Relaxed structures: TlCu3O2

Hydrostatic pressure was applied to TlCu3O2. The atoms and the lattice relaxed at each pressure.

TlCu3O2 (P2), relaxed in r2SCAN+rVV10+SOC:
{"group": "P2", "cell": {"a": 4.297, "b": 4.228, "c": 10.422, "beta": 97.75}, "sites": [["Cu", "2e", 0.0446, 0.8039, 0.3522], ["Cu", "2e", 0.1997, 0.1883, 0.9046], ["Cu", "2e", 0.2828, 0.703, 0.0946], ["O", "1b", 0, 0.6093, 0.5], ["O", "1c", 0.5, 0.4333, 0], ["O", "2e", 0.1021, 0.9729, 0.1976], ["Tl", "2e", 0.4413, 0.3105, 0.6563]]}

TlCu3O2 (P2), at 5 GPa, relaxed in r2SCAN (doubtful: two programs disagree under PBEsol):
{"group": "P2", "cell": {"a": 4.17, "b": 4.052, "c": 10.463, "beta": 90.74}, "sites": [["Cu", "2e", 0.0026, 0.7847, 0.643], ["Cu", "2e", 0.2193, 0.2008, 0.9052], ["Cu", "2e", 0.2581, 0.724, 0.0983], ["O", "1b", 0, 0.5455, 0.5], ["O", "1c", 0.5, 0.4491, 0], ["O", "2e", 0.0487, 0.9951, 0.2059], ["Tl", "2e", 0.4957, 0.2981, 0.3446]]}

TlCu3O2 (P2), at 5 GPa, relaxed in PBEsol (doubtful: two programs disagree under PBEsol):
{"group": "P2", "cell": {"a": 4.255, "b": 3.866, "c": 10.401, "beta": 90.61}, "sites": [["Cu", "2e", 0.004, 0.2171, 0.3582], ["Cu", "2e", 0.2168, 0.8001, 0.0956], ["Cu", "2e", 0.2574, 0.2749, 0.9011], ["O", "1b", 0, 0.4765, 0.5], ["O", "1c", 0.5, 0.5614, 0], ["O", "2e", 0.0545, 0.987, 0.7919], ["Tl", "2e", 0.4968, 0.7019, 0.6542]]}

TlCu3O2 (P2), at 10 GPa, relaxed in r2SCAN (doubtful: two programs disagree under PBEsol):
{"group": "P2", "cell": {"a": 4.626, "b": 3.292, "c": 10.356, "beta": 92.06}, "sites": [["Cu", "2e", 0.0042, 0.2204, 0.6347], ["Cu", "2e", 0.2144, 0.7951, 0.0984], ["Cu", "2e", 0.2584, 0.2773, 0.8936], ["O", "1b", 0, 0.572, 0.5], ["O", "1c", 0.5, 0.5829, 0], ["O", "2e", 0.0536, 0.9366, 0.7863], ["Tl", "2e", 0.4922, 0.6931, 0.3462]]}

TlCu3O2 (P2), at 10 GPa, relaxed in PBEsol (doubtful: two programs disagree under PBEsol):
{"group": "P2", "cell": {"a": 4.628, "b": 3.203, "c": 10.322, "beta": 93.27}, "sites": [["Cu", "2e", 0.0003, 0.214, 0.6329], ["Cu", "2e", 0.2138, 0.8061, 0.0971], ["Cu", "2e", 0.2579, 0.2837, 0.8907], ["O", "1b", 0, 0.5864, 0.5], ["O", "1c", 0.5, 0.5958, 0], ["O", "2e", 0.0524, 0.9204, 0.7854], ["Tl", "2e", 0.4934, 0.6847, 0.346]]}

TlCu3O2 (P2), at 10 GPa, relaxed in r2SCAN+rVV10+SOC:
{"group": "P2", "cell": {"a": 4.689, "b": 3.158, "c": 10.319, "beta": 92.76}, "sites": [["Cu", "2e", 0.0027, 0.2237, 0.6331], ["Cu", "2e", 0.2164, 0.7941, 0.0992], ["Cu", "2e", 0.2571, 0.2787, 0.891], ["O", "1b", 0, 0.6037, 0.5], ["O", "1c", 0.5, 0.5884, 0], ["O", "2e", 0.0499, 0.9192, 0.7849], ["Tl", "2e", 0.4916, 0.6883, 0.3466]]}

TlCu3O2 (P2), at 20 GPa, relaxed in r2SCAN (doubtful: two programs disagree under PBEsol):
{"group": "P2", "cell": {"a": 4.898, "b": 2.912, "c": 9.938, "beta": 93.94}, "sites": [["Cu", "2e", 0.0421, 0.3544, 0.3683], ["Cu", "2e", 0.2214, 0.6579, 0.0967], ["Cu", "2e", 0.236, 0.147, 0.8874], ["O", "1b", 0, 0.8383, 0.5], ["O", "1c", 0.5, 0.4243, 0], ["O", "2e", 0.0165, 0.8725, 0.2304], ["Tl", "2e", 0.4685, 0.8369, 0.6532]]}

TlCu3O2 (P2), at 20 GPa, relaxed in PBEsol (doubtful: two programs disagree under PBEsol):
{"group": "P2", "cell": {"a": 4.864, "b": 2.898, "c": 9.892, "beta": 94.86}, "sites": [["Cu", "2e", 0.0539, 0.3469, 0.3696], ["Cu", "2e", 0.2171, 0.669, 0.0937], ["Cu", "2e", 0.2374, 0.1574, 0.8843], ["O", "1b", 0, 0.8287, 0.5], ["O", "1c", 0.5, 0.4384, 0], ["O", "2e", 0.0196, 0.8674, 0.2316], ["Tl", "2e", 0.462, 0.8258, 0.6532]]}

TlCu3O2 (P2), at 20 GPa, relaxed in r2SCAN+rVV10+SOC:
{"group": "P2", "cell": {"a": 4.91, "b": 2.881, "c": 9.893, "beta": 94.47}, "sites": [["Cu", "2e", 0.0466, 0.3552, 0.3686], ["Cu", "2e", 0.22, 0.659, 0.0954], ["Cu", "2e", 0.2394, 0.1469, 0.885], ["O", "1b", 0, 0.8454, 0.5], ["O", "1c", 0.5, 0.4289, 0], ["O", "2e", 0.018, 0.8665, 0.2304], ["Tl", "2e", 0.4674, 0.8352, 0.6527]]}
